Relaxed structures: TiN

In TiN, every Ti atom was replaced by Zr, Nb or Mo. Each began in the structure of TiN, and the atoms and the lattice relaxed within its symmetry.

MoN (Fm-3m), held on the lattice of TiN, relaxed in PBEsol (VASP):
{"group": "Fm-3m", "cell": {"a": 4.206}, "sites": [["Mo", "4a", 0, 0, 0], ["N", "4b", 0, 0, 0.5]]}
